Crystal record: CoCu5 (R-3m)

The starting structure is that of NiSi2 (Fm-3m), with Ni replaced by equal parts of Co and Cu and Si replaced by Cu in one ordered arrangement.

PBEsol: plane-wave DFT (VASP), gave the structure
PET-OMat-S: machine-learned potential, relaxed for itself
rSCAN: meta-GGA DFT (VASP), at the PBEsol geometry

Computing times, on virtual CPUs of a shared server
Method | k-points | One run
PBEsol (VASP) | 12×12×12 | 3.1 min on 8 CPUs
rSCAN (VASP) | 12×12×12 | 13 min on 16 CPUs
PET-OMat-S | n/a | under 1 s on 1 CPU
One run is the wall time to compute the 6-atom cell from scratch, at fixed geometry with those k-points, plus any analysis of its bands, orbitals and charges, which differs between methods.

The density of states is a broadened average over interpolated bands, and can be 20% or more from the value at the Fermi level itself. The spins were started parallel, and another order may lie lower.

The crystal is trigonal (R-3m). Its primitive cell in extended XYZ format, in Å:
6
Lattice="3.8842 0 0 -1.9421 3.3638 0 0 -2.2425 6.1534" pbc="T T T"
Co 1.942 -1.121 3.077
Cu 0 2.243 0.743
Cu 0 0 2.362
Cu 0 0 0
Cu 1.942 1.121 3.791
Cu 1.942 -1.121 5.41

Property | PBEsol | PET-OMat-S | rSCAN
Formation energy (eV/atom) | 0.588 | 0.525 | n/a
Spin moment per atom (μB) | 0.25 | n/a | 0.34
Volume per atom (Å³) | 13.40 | 13.99 | n/a
Bulk modulus (GPa) | n/a | 107 | n/a
Density of states at E_F (states/eV per atom) | 0.97 | n/a | 0.34

It has no band gap in PBEsol, and the states at the Fermi level are mainly Co d and Cu d. The force field EAM has no result, as it relaxes the crystal to another structure.

At 0 K, PET-OMat-S finds no imaginary vibration in a supercell of 48 atoms. In PBEsol it is unstable against its elements.